Ag8Si (I4/mmm)

This crystal was built from Cu8Si (I4/mmm) by replacing Cu by Ag.

We optimised the atoms and lattice with plane-wave r2SCAN in VASP, keeping the symmetry. For comparison we relaxed it with PBEsol (VASP) and the machine-learned potential PET-OMAD-S.

Computing times, on virtual CPUs of a shared Intel Xeon server
Method | k-points | One run
r2SCAN (VASP) | 9×9×9 | not given
r2SCAN (GPAW) | 9×9×9 | 7.1 min on 8 CPUs
PBEsol (VASP) | 9×9×9 | not given
MS-B86bl (VASP) | 9×9×9 | not given
PET-OMAD-S | n/a | under 1 s on 1 CPU
One run is the wall time to compute the 9-atom cell from scratch, at fixed geometry with those k-points, plus any analysis of its bands, orbitals and charges, which differs between methods.

The density of states is a broadened average over interpolated bands, and can be 20% or more from the value at the Fermi level itself. A review of the runs doubts the density of states from r2SCAN (VASP), PBEsol (VASP) and MS-B86bl (VASP), as the k-mesh, or the interpolation on it, may be too coarse.

Property | r2SCAN | PBEsol | PET-OMAD-S
Formation energy (eV/atom) | 0.097 | 0.050 | 0.058
Volume per atom (Å³) | 16.99 | 16.36 | 16.36
Bulk modulus (GPa) | n/a | n/a | 115
Density of states at E_F (states/eV per atom) | 0.25 | 0.25 | n/a

It has no band gap in r2SCAN, and the states at the Fermi level are mainly Ag d and Ag p. With 13×13×13 k-points in place of 9×9×9, r2SCAN gives a density of states at E_F of 0.28 states/eV per atom. The tight-binding model GFN1-xTB disagrees on the volume per atom, giving 18.33 Å³.

At 0 K, PET-OMAD-S finds no imaginary vibration in a supercell of 72 atoms. In r2SCAN it is unstable against its elements.

{"space_group": "I4/mmm (No. 139)", "abc_angstrom": [8.647, 8.647, 4.09], "angles": [90, 90, 90], "sites": [["Si", "2a", 0, 0, 0], ["Ag", "8h", 0.336, 0.336, 0], ["Ag", "8i", 0, 0.331, 0]]}